Relaxed structures: La2CuO4

In La2CuO4, a fraction x of the Cu atoms was replaced by Pt. Every composition used one cell of 14 atoms with 2 of these sites, and the atoms and the lattice relaxed.

La2CuO4 (Fmmm), relaxed in PBEsol (VASP):
{"group": "Fmmm", "cell": {"a": 5.6, "b": 5.605, "c": 12.492}, "sites": [["Cu", "4a", 0, 0, 0], ["La", "8i", 0, 0, 0.3517], ["O", "8e", 0.25, 0.25, 0], ["O", "8f", 0.25, 0.25, 0.25]]}
